Relaxed structures: Sc8InS4

Films of Sc8InS4 with (101) faces were cut to different thicknesses. Each has the bulk's composition, and bare surfaces. Indices refer to the conventional cell of the ordered crystal (I4/m). The in-plane lattice was held at the bulk's, and all atoms relaxed.

Sc8InS4 (I4/m), relaxed in PBEsol:
{"group": "I4/m", "cell": {"a": 12.047, "c": 3.583}, "sites": [["In", "2a", 0, 0, 0], ["S", "8h", 0.1561, 0.6874, 0], ["Sc", "8h", 0.0454, 0.3448, 0], ["Sc", "8h", 0.1311, 0.8318, 0.5]]}

The (101) surface of Sc8InS4 (I4/m), 3.4 Å film, relaxed in r2SCAN:
13
Lattice="8.7997 -0.0003 0 -0.3731 8.7918 0 0 0 15.5341" pbc="T T F"
S 0.024 5.017 6.496
S 4.136 2.222 6.675
Sc 2.529 4.215 6.81
Sc 6.745 6.687 6.861
Sc 6.321 3.524 7.095
Sc 2.081 1.13 7.639
In 8.054 0.714 7.767
Sc 5.228 0.299 7.895
Sc 0.615 6.696 8.439
Sc 0.191 3.534 8.673
Sc 4.407 6.006 8.725
S 2.8 7.999 8.859
S 6.911 5.203 9.038

The (101) surface of Sc8InS4 (I4/m), 3.4 Å film, relaxed in PBEsol:
13
Lattice="8.7049 0 0 -0.3687 8.6971 0 0 0 15.5341" pbc="T T F"
S -0.005 4.915 6.512
S 4.1 2.231 6.728
Sc 2.491 4.177 6.812
Sc 6.702 6.625 6.85
Sc 6.289 3.507 7.105
Sc 2.067 1.079 7.6
In 7.967 0.707 7.767
Sc 5.163 0.334 7.934
Sc 0.573 6.604 8.429
Sc 0.159 3.486 8.685
Sc 4.37 5.933 8.722
S 2.761 7.88 8.806
S 6.866 5.196 9.022

The (101) surface of Sc8InS4 (I4/m), 6.9 Å film, relaxed in r2SCAN:
26
Lattice="8.7997 -0.0003 0 -0.3731 8.7918 0 0 0 18.9684" pbc="T T F"
S 3.82 2.179 6.478
Sc 7.747 6.62 6.536
Sc 5.646 3.771 6.816
S 0.864 5.005 6.919
Sc 1.74 0.942 7.018
Sc 4.481 6.634 7.746
In 7.833 0.494 7.933
Sc 2.708 3.792 8.221
S 6.598 5.505 8.307
S 2.694 8.298 8.569
Sc 4.956 1.178 8.786
Sc 8.397 3.527 8.755
Sc 0.903 6.627 8.958
Sc 5.287 4.308 10.011
Sc 1.607 0.966 10.182
Sc 6.593 7.408 10.214
S 3.496 2.638 10.399
S 8.392 5.43 10.662
Sc 3.482 7.143 10.748
In 7.53 1.649 11.035
Sc 1.709 4.301 11.223
Sc 4.823 1.202 11.951
S 5.326 5.93 12.049
Sc 0.544 7.164 12.153
Sc 7.243 4.315 12.432
S 2.37 8.756 12.49

The (101) surface of Sc8InS4 (I4/m), 6.9 Å film, relaxed in PBEsol:
26
Lattice="8.7049 0 0 -0.3687 8.6971 0 0 0 18.9684" pbc="T T F"
S 3.812 2.156 6.519
Sc 7.66 6.523 6.577
Sc 5.633 3.728 6.868
S 0.87 4.941 6.921
Sc 1.748 0.942 7.055
Sc 4.426 6.565 7.765
In 7.759 0.48 8.004
Sc 2.695 3.762 8.233
S 6.514 5.455 8.358
S 2.673 8.209 8.6
Sc 8.31 3.531 8.729
Sc 4.886 1.171 8.788
Sc 0.866 6.586 8.921
Sc 5.258 4.232 10.047
Sc 1.607 0.95 10.18
Sc 6.519 7.287 10.239
S 3.451 2.609 10.369
S 8.315 5.363 10.611
Sc 3.429 7.056 10.735
In 7.439 1.641 10.965
Sc 1.698 4.253 11.203
Sc 4.744 1.179 11.913
S 5.254 5.876 12.048
Sc 0.49 7.09 12.101
Sc 7.168 4.295 12.391
S 2.312 8.661 12.45

The (101) surface of Sc8InS4 (I4/m), 10.3 Å film, relaxed in r2SCAN:
39
Lattice="8.7997 -0.0003 0 -0.3731 8.7918 0 0 0 22.4028" pbc="T T F"
S 3.829 1.934 6.419
Sc 7.946 6.79 6.744
Sc 5.576 3.66 6.791
Sc 1.749 0.472 6.971
S 0.586 4.729 7.003
Sc 4.546 6.918 7.647
In 7.675 0.769 7.677
Sc 2.504 3.481 7.931
S 6.427 5.463 8.263
S 2.836 8.374 8.766
Sc 5.029 1.389 8.879
Sc 1.445 6.308 8.889
Sc 8.075 3.591 8.966
Sc 4.729 4.665 9.927
Sc 6.971 7.307 9.944
Sc 1.401 0.923 10.067
S 3.317 2.649 10.159
S -0.143 5.472 10.64
Sc 3.674 7.528 10.992
In 7.309 1.429 11.201
Sc 1.77 4.121 11.411
S 5.588 6.178 11.763
S 2.501 0.209 12.243
Sc 4.416 1.935 12.335
Sc 7.273 4.343 12.459
Sc 0.715 6.984 12.476
Sc 6.17 8.059 13.436
Sc 0.789 1.469 13.524
Sc 3.999 5.342 13.514
S 2.608 3.276 13.637
S 7.817 6.187 14.14
Sc 2.94 8.169 14.472
In 6.942 2.089 14.726
Sc 0.898 4.732 14.756
Sc 4.068 2.386 15.432
S 4.859 6.92 15.4
Sc -0.132 7.99 15.612
Sc 6.298 4.86 15.659
S 1.988 0.924 15.984

The (101) surface of Sc8InS4 (I4/m), 10.3 Å film, relaxed in PBEsol:
39
Lattice="8.7049 0 0 -0.3687 8.6971 0 0 0 22.4028" pbc="T T F"
S 3.858 1.886 6.487
Sc 5.586 3.606 6.832
Sc 7.81 6.702 6.804
Sc 1.808 0.446 6.998
S 0.556 4.681 7.02
Sc 4.45 6.803 7.666
In 7.678 0.783 7.785
Sc 2.47 3.44 7.932
S 6.332 5.402 8.312
S 2.816 8.263 8.82
Sc 4.973 1.336 8.889
Sc 1.409 6.249 8.895
Sc 7.984 3.599 9.003
Sc 4.698 4.583 9.964
Sc 6.894 7.203 9.961
Sc 1.415 0.889 10.088
S 3.269 2.612 10.137
S -0.131 5.424 10.652
Sc 3.63 7.451 11.015
In 7.23 1.414 11.201
Sc 1.757 4.073 11.388
S 5.518 6.1 11.751
S 2.486 0.215 12.266
Sc 4.34 1.939 12.315
Sc 7.197 4.322 12.441
Sc 0.688 6.942 12.439
Sc 6.107 7.926 13.4
Sc 0.782 1.492 13.514
Sc 3.978 5.275 13.507
S 2.57 3.261 13.583
S 7.759 6.123 14.091
Sc 2.916 8.085 14.471
In 6.782 2.045 14.618
Sc 0.937 4.722 14.737
Sc 3.947 2.382 15.404
S 4.83 6.843 15.383
Sc 6.281 4.823 15.598
Sc -0.199 7.919 15.57
S 1.898 0.941 15.916
